Relaxed structures: AgCu2Sn

In AgCu2Sn at 4.5 GPa, every Sn atom was replaced by Al, In or Sb. Each began in the structure of AgCu2Sn, and the atoms and the lattice relaxed at 4.5 GPa within its symmetry.

AgCu2Sn (R-3m), at 4.5 GPa, relaxed in LDA (CP2K):
{"group": "R-3m", "cell": {"a": 4.361, "c": 21.276}, "sites": [["Ag", "6c", 0, 0, 0.3728], ["Cu", "3a", 0, 0, 0], ["Cu", "3b", 0, 0, 0.5], ["Cu", "6c", 0, 0, 0.1194], ["Sn", "6c", 0, 0, 0.2405]]}

AgCu2Al (R-3m), at 4.5 GPa, relaxed in r2SCAN (VASP):
{"group": "R-3m", "cell": {"a": 4.205, "c": 20.718}, "sites": [["Ag", "6c", 0, 0, 0.3752], ["Al", "6c", 0, 0, 0.2415], ["Cu", "3a", 0, 0, 0], ["Cu", "3b", 0, 0, 0.5], ["Cu", "6c", 0, 0, 0.1235]]}

AgCu2Al (R-3m), at 4.5 GPa, relaxed in PBEsol (VASP):
{"group": "R-3m", "cell": {"a": 4.19, "c": 20.61}, "sites": [["Ag", "6c", 0, 0, 0.3751], ["Al", "6c", 0, 0, 0.2421], ["Cu", "3a", 0, 0, 0], ["Cu", "3b", 0, 0, 0.5], ["Cu", "6c", 0, 0, 0.1235]]}

AgCu2Al (R-3m), at 4.5 GPa, relaxed in LDA (CP2K):
{"group": "R-3m", "cell": {"a": 4.158, "c": 20.475}, "sites": [["Ag", "6c", 0, 0, 0.3753], ["Al", "6c", 0, 0, 0.2418], ["Cu", "3a", 0, 0, 0], ["Cu", "3b", 0, 0, 0.5], ["Cu", "6c", 0, 0, 0.1235]]}

AgCu2In (R-3m), at 4.5 GPa, relaxed in r2SCAN (VASP):
{"group": "R-3m", "cell": {"a": 4.391, "c": 21.399}, "sites": [["Ag", "6c", 0, 0, 0.373], ["Cu", "3a", 0, 0, 0], ["Cu", "3b", 0, 0, 0.5], ["Cu", "6c", 0, 0, 0.1198], ["In", "6c", 0, 0, 0.2404]]}

AgCu2In (R-3m), at 4.5 GPa, relaxed in PBEsol (VASP):
{"group": "R-3m", "cell": {"a": 4.361, "c": 21.254}, "sites": [["Ag", "6c", 0, 0, 0.3731], ["Cu", "3a", 0, 0, 0], ["Cu", "3b", 0, 0, 0.5], ["Cu", "6c", 0, 0, 0.1201], ["In", "6c", 0, 0, 0.2409]]}

AgCu2In (R-3m), at 4.5 GPa, relaxed in LDA (CP2K):
{"group": "R-3m", "cell": {"a": 4.334, "c": 21.099}, "sites": [["Ag", "6c", 0, 0, 0.373], ["Cu", "3a", 0, 0, 0], ["Cu", "3b", 0, 0, 0.5], ["Cu", "6c", 0, 0, 0.1197], ["In", "6c", 0, 0, 0.2406]]}

AgCu2Sb (R-3m), at 4.5 GPa, relaxed in r2SCAN (VASP):
{"group": "R-3m", "cell": {"a": 4.477, "c": 21.955}, "sites": [["Ag", "6c", 0, 0, 0.3702], ["Cu", "3a", 0, 0, 0], ["Cu", "3b", 0, 0, 0.5], ["Cu", "6c", 0, 0, 0.1138], ["Sb", "6c", 0, 0, 0.2368]]}

AgCu2Sb (R-3m), at 4.5 GPa, relaxed in PBEsol (VASP):
{"group": "R-3m", "cell": {"a": 4.451, "c": 21.666}, "sites": [["Ag", "6c", 0, 0, 0.3709], ["Cu", "3a", 0, 0, 0], ["Cu", "3b", 0, 0, 0.5], ["Cu", "6c", 0, 0, 0.1147], ["Sb", "6c", 0, 0, 0.2374]]}

AgCu2Sb (R-3m), at 4.5 GPa, relaxed in LDA (CP2K):
{"group": "R-3m", "cell": {"a": 4.433, "c": 21.561}, "sites": [["Ag", "6c", 0, 0, 0.3706], ["Cu", "3a", 0, 0, 0], ["Cu", "3b", 0, 0, 0.5], ["Cu", "6c", 0, 0, 0.1136], ["Sb", "6c", 0, 0, 0.2365]]}
